Relaxed structures from a DFT study of W on Al's site in Y3Al5O12 (Ia-3d)

They can include metastable forms and reference structures, such as a clean host or a free molecule. Learned potentials proposed many of the starting structures, and made any amorphous part.

A periodic cell (Al19O48WY12, net moment 3 μB), relaxed in HSE06:
80
Lattice="6.0052 6.0052 -6.0052 6.0052 6.0052 6.0052 6.0052 -6.0052 -6.0052" pbc="T T T"
O 11.64 0.714 -10.077
Al 10.495 0.007 -8.945
O 13.235 2.416 -8.636
O 9.346 1.214 -8.373
Al 12.012 3 -7.512
O 8.416 3.383 -7.209
O 7.788 -0.384 -6.612
O 6.72 -4.072 -6.38
O 11.408 1.783 -6.391
O 12.613 4.209 -6.37
Al 9.006 -1.504 -6.007
Al 6.006 0 -6.007
Y 8.995 1.492 -6.01
Al 9.073 4.488 -6
Y 14.978 4.493 -6.027
O 6.634 1.767 -5.643
O 10.216 -0.363 -5.405
O 13.778 6.369 -5.379
O 7.94 5.633 -5.294
O 8.422 -2.628 -4.783
O 14.413 2.637 -4.793
O 9.646 3.338 -4.795
Y 6.027 -2.966 -4.497
Al 5.999 2.939 -4.49
Y 12.009 2.991 -4.509
O 6.37 -0.6 -4.21
O 12.375 0.628 -4.24
O 11.627 5.401 -4.225
O 8.643 1.214 -3.607
O 15.395 4.803 -3.598
O 9.384 7.23 -3.593
O 7.209 3.596 -3.385
O 13.225 8.406 -3.371
O 4.794 2.366 -3.34
Al 3.004 -3.002 -3.005
Y 4.509 0.004 -2.993
Al 7.512 0 -3.002
Y 10.498 -0.02 -3.04
Al 3.004 3.003 -3.004
Al 9.01 3.003 -3.004
Y 7.523 6.025 -2.968
Al 10.506 6.006 -3.007
Y 13.505 6.001 -3.016
O 13.225 3.64 -2.667
O 4.794 -2.401 -2.639
O 10.81 2.408 -2.623
O 8.634 -1.224 -2.416
O 2.623 1.203 -2.41
O 9.375 4.791 -2.402
O 6.391 0.604 -1.784
O 5.644 5.378 -1.768
O 11.647 6.606 -1.797
Y 6.01 3.016 -1.497
Al 12.019 3.067 -1.519
Y 11.991 8.971 -1.515
O 8.373 2.667 -1.214
O 3.606 3.369 -1.215
O 9.596 8.634 -1.225
O 10.079 0.372 -0.714
O 4.241 -0.364 -0.63
O 7.802 6.37 -0.603
O 11.383 4.239 -0.365
W 0.002 0 -0.002
Al 6.006 0 -0.002
Y 3.041 1.513 0.019
Al 8.945 1.517 -0.009
Y 9.023 4.513 0
Al 6.007 6.006 -0.001
Al 9.012 7.511 -0.002
O 5.405 1.797 0.361
O 6.611 4.223 0.383
O 11.299 10.077 0.37
O 10.23 6.391 0.603
O 9.602 2.622 1.2
Al 6.006 3.006 1.503
O 8.673 4.791 2.364
O 4.783 3.59 2.627
Al 7.525 5.998 2.936
Al 3.004 3.003 3.001
O 6.379 5.291 4.069

A periodic cell (Al19O48WY12, charge -1, net moment 2 μB), relaxed in HSE06:
80
Lattice="6.0052 6.0052 -6.0052 6.0052 6.0052 6.0052 6.0052 -6.0052 -6.0052" pbc="T T T"
O 11.608 0.643 -10.163
Al 10.494 -0.004 -8.963
O 13.21 2.379 -8.663
O 9.36 1.213 -8.388
Al 12.019 3.001 -7.517
O 8.448 3.369 -7.216
O 7.796 -0.388 -6.615
O 6.65 -4.157 -6.411
O 11.405 1.79 -6.395
O 12.605 4.212 -6.38
Y 15.109 4.533 -6.076
Al 9.008 -1.509 -5.999
Al 6.018 0.009 -6.016
Al 12.003 0.012 -5.998
Y 9.008 1.489 -5.995
Al 9.056 4.486 -6.011
Al 12.02 5.997 -5.995
O 6.671 1.755 -5.638
O 10.219 -0.373 -5.414
O 7.855 5.6 -5.364
O 13.766 6.374 -5.342
O 8.386 -2.654 -4.808
O 14.432 2.651 -4.795
O 9.632 3.352 -4.794
Y 5.99 -3.012 -4.512
Y 12.024 3.005 -4.513
Al 6.051 2.86 -4.428
O 12.381 0.666 -4.253
O 6.377 -0.594 -4.21
O 11.622 5.398 -4.218
O 8.657 1.212 -3.588
O 15.381 4.796 -3.565
O 9.357 7.204 -3.629
O 7.236 3.579 -3.35
O 13.223 8.425 -3.358
O 4.823 2.329 -3.292
Al 2.995 -2.991 -2.993
Y 4.538 -0.001 -2.983
Al 7.528 -0.002 -3
Al 3.015 3.015 -3.013
Al 9.021 2.994 -2.992
Y 7.507 5.989 -3.014
Al 10.502 6.013 -3.005
Y 13.499 6.016 -3.003
Y 10.539 -0.067 -2.91
O 13.225 3.625 -2.653
O 4.803 -2.399 -2.644
O 10.803 2.439 -2.636
O 8.617 -1.246 -2.43
O 2.657 1.23 -2.427
O 9.371 4.801 -2.4
O 6.412 0.597 -1.77
O 5.654 5.391 -1.779
O 11.638 6.599 -1.794
Y 6.006 3.026 -1.468
Al 12.008 3.049 -1.52
Y 11.944 9.102 -1.476
O 8.336 2.714 -1.185
O 3.608 3.365 -1.206
O 9.582 8.617 -1.249
O 10.021 0.56 -0.713
O 4.23 -0.355 -0.618
O 7.803 6.377 -0.597
O 11.396 4.228 -0.356
Y 2.995 1.497 -0.017
Al 8.866 1.577 0.043
Y 9.033 4.542 -0.004
Al 9.014 7.527 -0.005
O 5.411 1.797 0.368
O 6.604 4.238 0.405
O 10.245 6.413 0.597
O 11.299 10.019 0.56
O 9.585 2.656 1.227
Al 6.003 3.008 1.52
O 8.72 4.821 2.326
O 4.76 3.577 2.609
Al 7.585 6.05 2.857
Al 2.991 2.99 2.987
O 6.567 5.293 4.01
W 5.884 5.881 5.879

A periodic cell (Al19O48WY12, charge -2, net moment 1 μB), relaxed in HSE06:
80
Lattice="6.0052 6.0052 -6.0052 6.0052 6.0052 6.0052 6.0052 -6.0052 -6.0052" pbc="T T T"
W 12.172 0.175 -11.792
O 11.392 0.846 -9.92
Al 10.431 -0.029 -8.827
O 13.275 2.446 -8.619
O 9.268 1.18 -8.298
Al 12.024 2.992 -7.54
O 8.448 3.349 -7.232
O 6.762 -4.003 -6.593
O 7.769 -0.414 -6.593
O 11.42 1.764 -6.418
O 12.611 4.203 -6.374
Al 9.195 4.425 -6.067
Al 9.008 -1.523 -5.995
Al 5.994 -0.005 -5.995
Y 8.984 1.464 -5.992
Y 15.046 4.519 -5.982
O 6.627 1.792 -5.654
O 10.217 -0.367 -5.408
O 13.786 6.361 -5.376
O 8.057 5.441 -5.326
O 14.421 2.654 -4.792
O 9.706 3.288 -4.826
O 8.454 -2.606 -4.75
Y 6.067 -3.151 -4.554
Al 6.006 2.975 -4.491
Y 12.021 2.975 -4.54
O 6.39 -0.558 -4.214
O 12.362 0.622 -4.208
O 11.595 5.412 -4.238
O 8.667 1.209 -3.6
O 15.369 4.79 -3.565
O 9.403 7.258 -3.586
O 7.229 3.541 -3.377
O 13.214 8.407 -3.353
O 4.802 2.39 -3.348
Y 7.421 6.041 -3.228
Al 3.017 -3.009 -3.008
Y 4.527 -0.014 -3.005
Al 7.532 -0.002 -3.001
Al 3.001 2.999 -2.988
Al 9.008 3.018 -3.009
Al 10.471 6.009 -3.005
Y 13.469 6.012 -3.018
Al 9.021 9.016 -2.987
Y 10.536 0.029 -2.935
O 13.198 3.689 -2.719
O 4.791 -2.407 -2.639
O 10.792 2.431 -2.648
O 2.651 1.215 -2.454
O 8.673 -1.19 -2.369
O 9.365 4.782 -2.412
O 6.415 0.612 -1.785
O 11.633 6.593 -1.794
O 5.629 5.309 -1.738
Al 11.979 3.153 -1.572
Y 6.005 3.008 -1.487
Y 12.043 9.062 -1.484
O 8.388 2.65 -1.208
O 3.589 3.36 -1.211
O 9.636 8.663 -1.193
O 4.286 -0.366 -0.684
O 10.163 0.412 -0.617
O 7.795 6.383 -0.539
O 11.337 4.254 -0.371
Al 6.008 0.009 -0.011
Al 8.964 1.522 0.017
Y 9.005 4.527 -0.019
Al 6.021 5.992 -0.003
Al 9.011 7.523 -0.001
Y 2.9 1.467 0.073
O 5.428 1.797 0.375
O 6.615 4.215 0.403
O 11.35 10.171 0.409
O 10.229 6.404 0.611
O 9.534 2.656 1.216
Al 5.999 3.005 1.522
O 8.66 4.8 2.391
O 4.813 3.633 2.666
Al 7.525 6.011 2.979
O 6.427 5.355 4.18

A periodic cell (Al19O48WY12, charge -3, net moment 2 μB), relaxed in HSE06:
80
Lattice="6.0052 6.0052 -6.0052 6.0052 6.0052 6.0052 6.0052 -6.0052 -6.0052" pbc="T T T"
O 11.508 0.626 -10.199
Al 10.48 -0.022 -8.961
O 13.236 2.394 -8.609
O 9.354 1.2 -8.383
Al 12.02 3.019 -7.517
O 8.5 3.341 -7.234
O 7.801 -0.391 -6.611
O 6.643 -4.181 -6.503
O 11.406 1.803 -6.403
O 12.585 4.224 -6.367
Y 15.123 4.548 -6.063
Al 9.025 -1.505 -6.003
Al 6.029 0.001 -5.999
Al 12.015 0.025 -6.009
Y 9.018 1.482 -5.984
Al 9.077 4.471 -6.04
Al 12.006 6.015 -5.983
O 6.692 1.758 -5.636
O 10.238 -0.362 -5.469
O 7.84 5.514 -5.416
O 13.739 6.372 -5.311
O 8.403 -2.595 -4.782
O 14.432 2.655 -4.792
O 9.642 3.352 -4.803
Y 6.061 -3.145 -4.53
Y 12.019 3.006 -4.518
Al 6.045 2.847 -4.426
O 12.386 0.707 -4.263
O 6.394 -0.554 -4.201
O 11.61 5.4 -4.209
O 8.664 1.226 -3.591
O 9.41 7.226 -3.613
O 15.355 4.779 -3.533
O 7.229 3.556 -3.356
O 13.23 8.416 -3.355
O 4.824 2.317 -3.279
Y 7.476 6.056 -3.159
Al 3.01 -2.997 -3.007
Y 4.553 -0.01 -2.971
Al 7.555 0.005 -2.992
Al 3.006 2.998 -3
Al 9.002 3.006 -2.997
Al 10.498 6.008 -2.986
Y 13.493 6.023 -2.994
Y 10.603 -0.027 -2.775
O 4.815 -2.406 -2.654
O 13.211 3.63 -2.662
O 10.78 2.48 -2.642
O 2.653 1.218 -2.461
O 8.625 -1.238 -2.396
O 9.355 4.806 -2.41
O 6.431 0.599 -1.757
O 5.658 5.395 -1.79
O 11.645 6.558 -1.777
Y 5.994 3.047 -1.46
Al 11.994 3.058 -1.53
Y 11.966 9.168 -1.439
O 8.314 2.724 -1.177
O 3.591 3.353 -1.202
O 9.591 8.624 -1.24
O 9.956 0.578 -0.69
O 4.238 -0.351 -0.618
O 7.811 6.384 -0.565
O 11.403 4.221 -0.346
Y 9.05 4.545 -0.017
Al 9.02 7.537 -0.003
Y 2.885 1.481 0.058
Al 8.82 1.587 0.065
O 5.438 1.813 0.38
O 6.603 4.252 0.422
O 10.258 6.427 0.594
O 11.252 10.003 0.604
O 9.552 2.658 1.227
Al 6.002 3.022 1.544
O 8.754 4.827 2.295
O 4.759 3.587 2.625
Al 7.594 6.042 2.815
Al 3.007 3.008 3.002
O 6.633 5.174 3.913
W 5.834 5.822 5.783

A periodic cell (Al19O48WY12, charge +3), relaxed in DD-RSH-CAM:
80
Lattice="6.0052 6.0052 -6.0052 6.0052 6.0052 6.0052 6.0052 -6.0052 -6.0052" pbc="T T T"
O 11.646 0.516 -10.23
Al 10.473 -0.038 -8.94
O 13.216 2.397 -8.645
O 9.374 1.207 -8.417
Al 12 2.982 -7.501
O 8.395 3.379 -7.228
O 7.788 -0.358 -6.606
O 6.523 -4.222 -6.372
O 11.413 1.782 -6.365
O 12.6 4.2 -6.373
Al 8.988 -1.494 -6.019
Al 6.007 0 -6.007
Y 8.998 1.501 -6.028
Al 9.079 4.467 -6.046
Y 14.854 4.454 -6.035
O 6.587 1.784 -5.653
O 7.789 5.64 -5.491
O 10.207 -0.366 -5.419
O 13.795 6.359 -5.426
O 8.404 -2.638 -4.803
O 14.412 2.629 -4.801
O 9.602 3.367 -4.801
Y 6.035 -2.842 -4.455
Al 6.045 2.933 -4.469
Y 11.991 2.992 -4.506
O 6.373 -0.587 -4.202
O 12.366 0.581 -4.223
O 11.653 5.407 -4.226
O 8.636 1.207 -3.607
O 15.39 4.784 -3.619
O 9.373 7.209 -3.61
O 4.801 2.41 -3.369
O 7.228 3.617 -3.38
O 13.218 8.405 -3.378
Y 10.46 -0.028 -3.165
Al 3.004 -3.002 -3.004
Y 4.505 0.021 -2.993
Al 7.501 0.012 -2.984
Al 3.004 3.003 -3.004
Al 9.009 3.003 -3.004
Al 10.517 5.994 -3.025
Y 13.513 5.985 -3.016
Y 7.558 6.033 -2.844
O 4.8 -2.4 -2.631
O 10.791 2.388 -2.629
O 13.218 3.596 -2.64
O 8.645 -1.204 -2.399
O 2.628 1.221 -2.39
O 9.383 4.799 -2.402
O 6.365 0.598 -1.783
O 5.653 5.425 -1.785
O 11.645 6.593 -1.806
Y 11.984 8.848 -1.554
Y 6.027 3.014 -1.503
Al 11.973 3.072 -1.54
O 8.416 2.638 -1.208
O 3.606 3.376 -1.208
O 9.615 8.644 -1.206
O 4.223 -0.353 -0.583
O 7.811 6.372 -0.59
O 10.229 0.366 -0.518
O 11.431 4.222 -0.355
W 0.001 0 -0.002
Al 6.007 0 -0.002
Al 8.94 1.539 0.037
Y 3.164 1.552 0.026
Y 9.02 4.505 0.019
Al 6.007 6.005 -0.002
Al 9.03 7.5 0.01
O 5.419 1.805 0.364
O 6.605 4.224 0.356
O 11.496 10.228 0.363
O 10.23 6.364 0.597
O 9.624 2.627 1.22
Al 6.018 3.024 1.493
O 8.645 4.799 2.408
O 4.803 3.609 2.637
Al 7.545 6.044 2.931
Al 3.004 3.003 3.001
O 6.372 5.49 4.221

A periodic cell (Al19O48WY12, charge +2, net moment 1 μB), relaxed in DD-RSH-CAM:
80
Lattice="6.0052 6.0052 -6.0052 6.0052 6.0052 6.0052 6.0052 -6.0052 -6.0052" pbc="T T T"
O 11.646 0.583 -10.169
Al 10.483 -0.028 -8.951
O 13.226 2.41 -8.64
O 9.363 1.201 -8.411
Al 12.004 2.987 -7.505
O 8.408 3.365 -7.229
O 7.79 -0.371 -6.606
O 6.577 -4.159 -6.369
O 11.416 1.78 -6.374
O 12.603 4.199 -6.371
Al 8.994 -1.501 -6.015
Y 8.994 1.493 -6.025
Al 9.076 4.462 -6.045
Y 14.9 4.457 -6.026
O 6.599 1.769 -5.65
O 7.801 5.61 -5.484
O 10.209 -0.369 -5.416
O 13.795 6.355 -5.423
O 8.416 -2.636 -4.795
O 14.419 2.629 -4.804
O 9.606 3.357 -4.803
Y 6.034 -2.892 -4.471
Al 6.027 2.934 -4.48
Y 11.995 2.988 -4.508
O 6.375 -0.595 -4.204
O 12.373 0.588 -4.237
O 11.646 5.407 -4.226
O 8.644 1.201 -3.601
O 15.389 4.784 -3.61
O 9.363 7.2 -3.615
O 4.798 2.394 -3.358
O 7.221 3.6 -3.38
O 13.218 8.405 -3.379
Y 10.481 -0.037 -3.142
Y 4.507 0.011 -2.999
Al 7.507 0.003 -2.988
Al 9.008 2.998 -3.006
Al 10.51 5.993 -3.024
Y 13.51 5.984 -3.014
Y 7.536 6.033 -2.87
O 13.219 3.602 -2.654
O 4.799 -2.409 -2.633
O 10.796 2.396 -2.632
O 8.654 -1.204 -2.397
O 2.628 1.212 -2.402
O 9.373 4.795 -2.411
O 6.371 0.589 -1.786
O 5.644 5.408 -1.776
O 11.642 6.591 -1.808
Y 6.022 3.008 -1.504
Al 11.99 3.062 -1.532
Y 11.984 8.888 -1.541
O 8.411 2.639 -1.209
O 3.598 3.367 -1.208
O 9.601 8.632 -1.217
O 4.222 -0.358 -0.59
O 7.808 6.365 -0.596
O 10.216 0.387 -0.528
O 11.417 4.228 -0.362
Al 6.006 -0.004 -0.003
Y 3.117 1.54 0.014
Al 8.941 1.534 0.033
Y 9.023 4.503 0.013
Al 6.006 6.001 -0.003
Al 12.011 6.001 -0.003
Al 9.023 7.497 0.003
W 12.011 12.006 -0.003
O 5.414 1.797 0.358
O 6.601 4.216 0.362
O 11.44 10.155 0.357
O 10.227 6.368 0.594
O 9.609 2.631 1.217
Al 6.013 3.009 1.493
O 8.654 4.796 2.399
O 4.792 3.586 2.628
Al 7.534 6.024 2.939
Al 3.003 2.998 2.999
Al 9.008 2.998 2.999
Al 9.008 9.003 2.999
O 6.371 5.414 4.157

A periodic cell (Al19O48WY12, charge +1, net moment 2 μB), relaxed in DD-RSH-CAM:
80
Lattice="6.0052 6.0052 -6.0052 6.0052 6.0052 6.0052 6.0052 -6.0052 -6.0052" pbc="T T T"
O 11.652 0.664 -10.096
Al 10.492 0.002 -8.944
O 13.235 2.43 -8.63
O 9.349 1.211 -8.391
Al 12.009 2.998 -7.505
O 8.42 3.375 -7.217
O 7.79 -0.372 -6.598
O 6.616 -4.141 -6.381
O 11.419 1.787 -6.38
O 12.603 4.206 -6.366
Al 8.999 -1.499 -6.008
Al 6.006 0 -6.007
Y 8.995 1.496 -6.016
Al 9.069 4.481 -6.022
Y 14.925 4.48 -6.03
O 6.603 1.779 -5.649
O 10.211 -0.364 -5.413
O 7.867 5.631 -5.393
O 13.785 6.364 -5.409
O 8.417 -2.638 -4.796
O 14.427 2.642 -4.802
O 9.618 3.352 -4.8
Y 6.022 -2.937 -4.475
Al 6.014 2.941 -4.479
Y 12.001 2.988 -4.505
O 6.369 -0.588 -4.207
O 12.377 0.607 -4.243
O 11.639 5.415 -4.223
O 8.644 1.211 -3.597
O 15.393 4.802 -3.594
O 9.373 7.215 -3.593
O 7.213 3.594 -3.376
O 13.22 8.416 -3.375
O 4.796 2.391 -3.348
Y 10.495 -0.03 -3.091
Al 3.004 -3.003 -3.005
Y 4.504 0.008 -2.998
Al 7.508 0.005 -2.998
Al 3.004 3.003 -3.004
Al 9.01 3.003 -3.004
Al 10.51 6 -3.011
Y 13.508 5.998 -3.011
Y 7.526 6.036 -2.917
O 13.224 3.616 -2.659
O 4.799 -2.411 -2.635
O 10.804 2.41 -2.631
O 8.645 -1.21 -2.416
O 2.625 1.205 -2.413
O 9.374 4.795 -2.412
O 6.377 0.589 -1.787
O 5.643 5.399 -1.765
O 11.647 6.595 -1.801
Y 6.018 3.018 -1.497
Al 12.004 3.065 -1.53
Y 11.995 8.942 -1.538
O 8.4 2.652 -1.209
O 3.591 3.366 -1.207
O 9.601 8.645 -1.213
O 4.233 -0.36 -0.6
O 10.152 0.374 -0.616
O 7.808 6.372 -0.596
O 11.415 4.226 -0.36
Al 6.006 0 -0.002
Y 3.094 1.527 0.021
Al 8.949 1.523 0.012
Y 9.023 4.509 0.007
Al 6.007 6.005 -0.001
Al 9.02 7.507 0
O 5.414 1.799 0.357
O 6.601 4.22 0.373
O 11.403 10.147 0.371
O 10.229 6.379 0.589
O 9.599 2.629 1.208
Al 6.01 3.008 1.496
O 8.669 4.793 2.381
O 4.783 3.577 2.62
Al 7.528 6.004 2.935
Al 3.005 3.003 3
O 6.369 5.341 4.087
W 6.007 6.006 6.002

A periodic cell (Al19O48WY12, net moment 3 μB), relaxed in DD-RSH-CAM:
80
Lattice="6.0052 6.0052 -6.0052 6.0052 6.0052 6.0052 6.0052 -6.0052 -6.0052" pbc="T T T"
O 11.643 0.699 -10.073
Al 10.496 0.01 -8.942
O 13.233 2.432 -8.638
O 9.344 1.212 -8.384
Al 12.012 3 -7.511
O 8.434 3.382 -7.206
O 7.79 -0.383 -6.597
O 6.705 -4.068 -6.377
O 11.423 1.785 -6.389
O 12.6 4.206 -6.367
Al 9.006 -1.504 -6.007
Al 6.006 0 -6.007
Y 8.992 1.493 -6.011
Al 9.076 4.489 -5.997
Y 14.976 4.492 -6.03
O 6.621 1.766 -5.645
O 10.213 -0.361 -5.418
O 13.777 6.367 -5.392
O 7.944 5.636 -5.309
O 8.438 -2.63 -4.786
O 14.427 2.641 -4.797
O 9.635 3.336 -4.797
Y 6.03 -2.963 -4.496
Al 5.997 2.936 -4.491
Y 12.008 2.989 -4.508
O 6.367 -0.587 -4.207
O 12.373 0.615 -4.24
O 11.628 5.417 -4.223
O 8.646 1.211 -3.592
O 15.395 4.807 -3.58
O 9.382 7.227 -3.577
O 7.206 3.579 -3.384
O 13.222 8.42 -3.368
O 4.795 2.377 -3.338
Al 3.004 -3.002 -3.005
Y 4.508 0.005 -2.99
Al 7.512 0 -3.002
Y 10.496 -0.022 -3.042
Al 3.004 3.003 -3.004
Al 9.01 3.003 -3.004
Y 7.525 6.027 -2.966
Al 10.506 6.006 -3.007
Y 13.507 6 -3.018
O 13.223 3.629 -2.669
O 4.797 -2.416 -2.642
O 10.813 2.426 -2.624
O 8.636 -1.222 -2.432
O 2.624 1.2 -2.428
O 9.373 4.794 -2.416
O 6.389 0.588 -1.787
O 5.646 5.392 -1.768
O 11.65 6.594 -1.801
Y 6.011 3.018 -1.498
Al 12.022 3.07 -1.518
Y 11.989 8.969 -1.516
O 8.383 2.669 -1.212
O 3.591 3.366 -1.212
O 9.58 8.636 -1.223
O 10.075 0.369 -0.7
O 4.242 -0.363 -0.616
O 7.805 6.368 -0.59
O 11.397 4.24 -0.364
W 0.002 0 -0.002
Al 6.006 0 -0.002
Y 3.043 1.513 0.021
Al 8.942 1.516 -0.012
Y 9.025 4.513 0.001
Al 6.007 6.005 -0.001
Al 9.012 7.51 -0.002
O 5.418 1.8 0.358
O 6.596 4.221 0.381
O 11.313 10.073 0.368
O 10.228 6.389 0.588
O 9.585 2.623 1.197
Al 6.006 3.005 1.503
O 8.675 4.793 2.374
O 4.785 3.575 2.629
Al 7.524 5.996 2.933
Al 3.004 3.003 3.001
O 6.376 5.306 4.064

A periodic cell (Al19O48WY12, charge -1, net moment 2 μB), relaxed in DD-RSH-CAM:
80
Lattice="6.0052 6.0052 -6.0052 6.0052 6.0052 6.0052 6.0052 -6.0052 -6.0052" pbc="T T T"
O 11.62 0.662 -10.119
Al 10.494 0.003 -8.949
O 13.215 2.4 -8.657
O 9.35 1.212 -8.393
Al 12.016 2.999 -7.518
O 8.467 3.377 -7.212
O 7.793 -0.389 -6.598
O 6.669 -4.112 -6.397
O 11.422 1.786 -6.396
O 12.584 4.204 -6.376
Y 15.09 4.517 -6.093
Al 9.005 -1.51 -6.004
Al 12 0.005 -5.997
Y 8.997 1.492 -5.999
Al 9.069 4.488 -6.004
Al 12.022 5.994 -6.003
O 6.644 1.756 -5.64
O 10.211 -0.37 -5.435
O 13.768 6.372 -5.37
O 7.899 5.615 -5.345
O 8.407 -2.649 -4.804
O 14.446 2.648 -4.798
O 9.626 3.344 -4.796
Y 6.008 -2.99 -4.505
Y 12.019 2.991 -4.514
Al 6.038 2.881 -4.447
O 12.378 0.638 -4.251
O 6.368 -0.58 -4.211
O 11.622 5.416 -4.221
O 8.655 1.209 -3.574
O 9.363 7.209 -3.608
O 15.389 4.8 -3.546
O 7.229 3.565 -3.356
O 13.22 8.439 -3.358
O 4.822 2.349 -3.305
Al 2.994 -2.993 -2.992
Y 4.531 0.006 -2.983
Al 7.519 -0.001 -3.006
Al 3.014 3.015 -3.014
Al 9.021 2.993 -2.994
Y 7.51 6.006 -2.992
Al 10.501 6.009 -3.008
Y 13.504 6.011 -3.017
Y 10.524 -0.084 -2.928
O 13.223 3.619 -2.663
O 4.804 -2.413 -2.648
O 10.807 2.461 -2.629
O 8.601 -1.248 -2.448
O 2.652 1.222 -2.443
O 9.366 4.803 -2.414
O 6.404 0.582 -1.779
O 5.652 5.395 -1.774
O 11.643 6.578 -1.803
Y 6.012 3.024 -1.478
Al 12.014 3.063 -1.519
Y 11.926 9.085 -1.488
O 8.356 2.702 -1.186
O 3.594 3.36 -1.205
O 9.565 8.599 -1.25
O 10.039 0.515 -0.692
O 4.234 -0.355 -0.612
O 7.803 6.366 -0.583
O 11.4 4.234 -0.356
Y 3.016 1.502 -0.001
Al 8.888 1.56 0.03
Y 9.03 4.53 0.003
Al 12.016 6.016 -0.013
Al 9.007 7.518 -0.003
O 5.426 1.796 0.359
O 6.588 4.228 0.396
O 11.321 10.038 0.513
O 10.234 6.403 0.58
O 9.571 2.651 1.221
Al 6.006 3.001 1.511
O 8.709 4.821 2.347
O 4.759 3.558 2.593
Al 7.567 6.037 2.879
Al 2.991 2.99 2.987
O 6.521 5.316 4.031
W 5.94 5.938 5.936

A periodic cell (Al19O48WY12, charge -2, net moment 1 μB), relaxed in DD-RSH-CAM:
80
Lattice="6.0052 6.0052 -6.0052 6.0052 6.0052 6.0052 6.0052 -6.0052 -6.0052" pbc="T T T"
O 11.385 0.838 -9.929
Al 10.429 -0.022 -8.829
O 13.27 2.467 -8.621
O 9.265 1.177 -8.306
Al 12.027 2.993 -7.535
O 8.469 3.347 -7.231
O 6.73 -3.995 -6.574
O 7.772 -0.41 -6.575
O 11.439 1.767 -6.413
O 12.599 4.199 -6.368
Al 9.208 4.423 -6.07
Al 9.009 -1.521 -5.995
Al 5.995 -0.005 -5.994
Y 8.982 1.465 -5.995
Y 15.045 4.519 -5.984
W 6.164 6.16 -5.788
O 6.618 1.79 -5.659
O 10.213 -0.363 -5.426
O 13.784 6.359 -5.386
O 8.085 5.446 -5.342
O 8.465 -2.607 -4.755
O 14.437 2.66 -4.791
O 9.704 3.283 -4.833
Y 6.074 -3.142 -4.54
Al 6.006 2.962 -4.489
Y 12.019 2.97 -4.536
O 6.386 -0.54 -4.206
O 12.355 0.611 -4.201
O 11.598 5.43 -4.237
O 8.673 1.208 -3.584
O 9.399 7.255 -3.577
O 15.365 4.794 -3.547
O 7.229 3.525 -3.382
O 4.804 2.4 -3.341
Y 7.418 6.034 -3.256
O 13.211 8.424 -3.349
Al 3.017 -3.008 -3.008
Y 4.528 -0.008 -2.999
Al 7.534 0.003 -3
Al 3.001 3.001 -2.985
Al 9.01 3.018 -3.01
Al 10.47 6.01 -3.007
Y 13.468 6.009 -3.022
Al 9.019 9.013 -2.987
Y 10.538 0.031 -2.925
O 13.192 3.68 -2.716
O 4.797 -2.426 -2.642
O 10.793 2.448 -2.647
O 2.645 1.215 -2.466
O 8.676 -1.187 -2.387
O 9.364 4.784 -2.431
O 6.418 0.599 -1.787
O 11.636 6.577 -1.8
O 5.632 5.327 -1.745
Al 11.977 3.156 -1.569
Y 6.006 3.016 -1.487
Y 12.042 9.059 -1.486
O 8.396 2.658 -1.206
O 3.571 3.357 -1.208
O 9.614 8.663 -1.191
O 4.295 -0.367 -0.68
O 10.139 0.411 -0.611
O 7.8 6.378 -0.501
O 11.352 4.256 -0.363
Al 6.009 0.012 -0.011
Al 8.953 1.525 0.016
Y 9.009 4.529 -0.019
Al 6.022 5.993 -0.003
Al 9.012 7.523 0.006
Y 2.889 1.467 0.073
O 5.447 1.803 0.369
O 6.598 4.215 0.402
O 11.354 10.147 0.407
O 10.232 6.405 0.597
O 9.518 2.657 1.214
Al 5.999 3.006 1.52
O 8.671 4.804 2.401
O 4.813 3.612 2.668
Al 7.528 6.006 2.971
O 6.432 5.346 4.16

A periodic cell (Al19O48WY12, charge -3, net moment 2 μB), relaxed in DD-RSH-CAM:
80
Lattice="6.0052 6.0052 -6.0052 6.0052 6.0052 6.0052 6.0052 -6.0052 -6.0052" pbc="T T T"
O 11.496 0.636 -10.181
Al 10.476 -0.019 -8.951
O 13.24 2.413 -8.605
O 9.342 1.194 -8.391
Al 12.02 3.018 -7.516
O 8.518 3.342 -7.235
O 7.796 -0.395 -6.598
O 6.635 -4.161 -6.506
O 11.423 1.801 -6.404
O 12.564 4.218 -6.361
Y 15.136 4.545 -6.063
Al 9.023 -1.506 -6.01
Al 6.028 -0.001 -5.998
Al 12.015 0.023 -6.01
Y 9.014 1.478 -5.987
Al 9.09 4.468 -6.042
Al 12.004 6.013 -5.983
O 6.676 1.76 -5.648
O 10.233 -0.358 -5.512
O 7.862 5.51 -5.425
O 13.734 6.367 -5.317
O 8.423 -2.59 -4.782
O 14.449 2.661 -4.795
O 9.636 3.344 -4.809
Y 6.075 -3.153 -4.524
Y 12.013 2.996 -4.519
Al 6.045 2.846 -4.431
O 12.379 0.688 -4.253
O 6.393 -0.528 -4.196
O 11.605 5.411 -4.209
O 8.667 1.224 -3.573
O 9.412 7.226 -3.596
O 15.363 4.778 -3.518
O 7.229 3.535 -3.359
O 13.222 8.435 -3.35
O 4.83 2.327 -3.283
Y 7.477 6.066 -3.184
Al 3.011 -3 -3.008
Al 9.015 -2.993 -3.001
Y 4.555 -0.006 -2.968
Al 7.557 0.006 -2.989
Al 3.005 2.995 -3.001
Al 9 3.006 -2.999
Al 10.496 6.004 -2.987
Y 13.49 6.016 -3
Y 10.603 -0.018 -2.752
O 4.819 -2.425 -2.659
O 13.206 3.622 -2.67
O 10.778 2.499 -2.635
O 2.653 1.216 -2.485
O 8.63 -1.234 -2.403
O 9.347 4.808 -2.427
O 6.431 0.581 -1.757
O 5.671 5.405 -1.8
O 11.647 6.537 -1.783
Y 5.997 3.051 -1.463
Al 11.993 3.071 -1.531
Y 11.959 9.155 -1.458
O 8.316 2.727 -1.171
O 3.573 3.345 -1.202
O 9.583 8.626 -1.234
O 9.933 0.569 -0.676
O 4.238 -0.345 -0.611
O 7.815 6.381 -0.534
O 11.412 4.22 -0.338
W 11.843 -0.162 -0.213
Y 9.051 4.545 -0.012
Al 9.02 7.536 0
Y 2.875 1.484 0.072
Al 8.809 1.586 0.064
O 5.458 1.816 0.375
O 6.583 4.25 0.419
O 10.258 6.426 0.576
O 11.285 9.999 0.583
O 9.524 2.658 1.227
Al 6 3.021 1.539
O 8.756 4.83 2.304
O 4.764 3.57 2.629
Al 7.592 6.033 2.819
O 6.636 5.185 3.93
